Ta4Cr3WN4 (I4mm)

Ta4Cr3WN4 was derived from TaCrN (P4/nmm) by replacing 25% of the Cr by W in an ordered pattern.

Method
We optimised the atoms and lattice with plane-wave r2SCAN, keeping the symmetry. For comparison we relaxed it with the hybrid HSE06 and PBEsol.

Computing times, on virtual CPUs of a shared AMD EPYC server
Method | k-points | One run
r2SCAN | 8×8×8 | 91 s on 1 CPU
PBEsol | 8×8×8 | 67 s on 1 CPU
r2SCAN (second run) | 8×8×8 | 58 s on 1 CPU
HSE06 | 8×8×8 | 84 s on 12 CPUs
PBEsol+DMFT (w2dynamics) | 8×8×8 | not given
One run is the wall time to compute the 12-atom cell from scratch, at fixed geometry with those k-points, plus any analysis of its bands, orbitals and charges, which differs between methods. DMFT's k-points and times are for primitive cells, which can have fewer atoms, and one run covers its bands and all the iterations of its loop.

The properties listed below are for a state with no moment on Cr. HSE06 tends to make a metal's bands too wide and its moments too large, so a GGA is often nearer to measurement. The density of states is a broadened average over interpolated bands, and can be 20% or more from the value at the Fermi level itself.

Structure
data_Ta4Cr3WN4
_symmetry_space_group_name_H-M 'I4mm'
_symmetry_Int_Tables_number 107
_cell_length_a 4.269
_cell_length_b 4.269
_cell_length_c 14.988
_cell_angle_alpha 90
_cell_angle_beta 90
_cell_angle_gamma 90
loop_
_atom_site_label
_atom_site_fract_x
_atom_site_fract_y
_atom_site_fract_z
N1 0 0 0.9374
N2 0 0 0.4343
N3 0 0.5 0.0659
W1 0 0 0.7918
Cr1 0 0 0.2935
Cr2 0 0.5 0.2037
Ta1 0 0 0.0899
Ta2 0 0 0.5884
Ta3 0 0.5 0.4128

Properties
Formation energy (eV/atom): r2SCAN gives −0.811, HSE06 gives −0.602, PBEsol gives −0.876
Volume per atom (Å³): r2SCAN gives 11.38, HSE06 gives 11.26, PBEsol gives 11.22
Bulk modulus (GPa): r2SCAN gives 324, HSE06 gives 336, PBEsol gives 329
Density of states within 0.4 eV of E_F (states/eV per atom): r2SCAN gives 0.33, HSE06 gives 0.26, PBEsol gives 0.34

It has no band gap in r2SCAN, and the states at the Fermi level are mainly Cr d and Ta d. It has none in HSE06 either. Dynamical mean-field theory (PBEsol+DMFT in w2dynamics; U = 5.7 eV and J = 0.7 eV on Cr d; a static U of 6 eV on N p) describes the paramagnet at 600 K. Such results depend on U and J, and some true Mott insulators stay metals. The paramagnet is a Fermi liquid. It has a mass enhancement of 1.2 and no large unscreened d moment.

Stability
At 0 K, PBEsol finds no imaginary vibration at the zone centre. Its r2SCAN energy of mixing from TaCrN and TaWN in the P4/nmm structure is +6 meV/atom.